Relaxed structures: Si3N4

Biaxial strain was applied to Si3N4 in the (001) plane. Positive strain is tensile. The atoms and the rest of the lattice relaxed, so that the only stress is the imposed one.

Si3N4 (Fd-3m), -2.4% biaxial strain in the (001) plane, relaxed in PBEsol (VASP):
{"group": "I4_1/amd", "origin": 2, "cell": {"a": 5.346, "c": 7.882}, "sites": [["N", "16h", 0, 0.0122, 0.2594], ["Si", "4a", 0, 0.25, 0.875], ["Si", "8d", 0, 0, 0.5]]}

Si3N4 (Fd-3m), -1.2% biaxial strain in the (001) plane, relaxed in PBEsol (VASP):
{"group": "I4_1/amd", "origin": 2, "cell": {"a": 5.412, "c": 7.814}, "sites": [["N", "16h", 0, 0.0136, 0.2584], ["Si", "4a", 0, 0.25, 0.875], ["Si", "8d", 0, 0, 0.5]]}

Si3N4 (Fd-3m), +1.2% biaxial strain in the (001) plane, relaxed in PBEsol (VASP):
{"group": "I4_1/amd", "origin": 2, "cell": {"a": 5.543, "c": 7.68}, "sites": [["N", "16h", 0, 0.0161, 0.2565], ["Si", "4a", 0, 0.25, 0.875], ["Si", "8d", 0, 0, 0.5]]}

Si3N4 (Fd-3m), +2.4% biaxial strain in the (001) plane, relaxed in PBEsol (VASP):
{"group": "I4_1/amd", "origin": 2, "cell": {"a": 5.609, "c": 7.614}, "sites": [["N", "16h", 0, 0.0172, 0.2555], ["Si", "4a", 0, 0.25, 0.875], ["Si", "8d", 0, 0, 0.5]]}

Si3N4 (Fd-3m), +2.4% biaxial strain in the (001) plane, other dimensions held, relaxed in PBEsol (VASP):
{"group": "I4_1/amd", "origin": 2, "cell": {"a": 5.609, "c": 7.746}, "sites": [["N", "16h", 0, 0.0164, 0.2567], ["Si", "4a", 0, 0.25, 0.875], ["Si", "8d", 0, 0, 0.5]]}
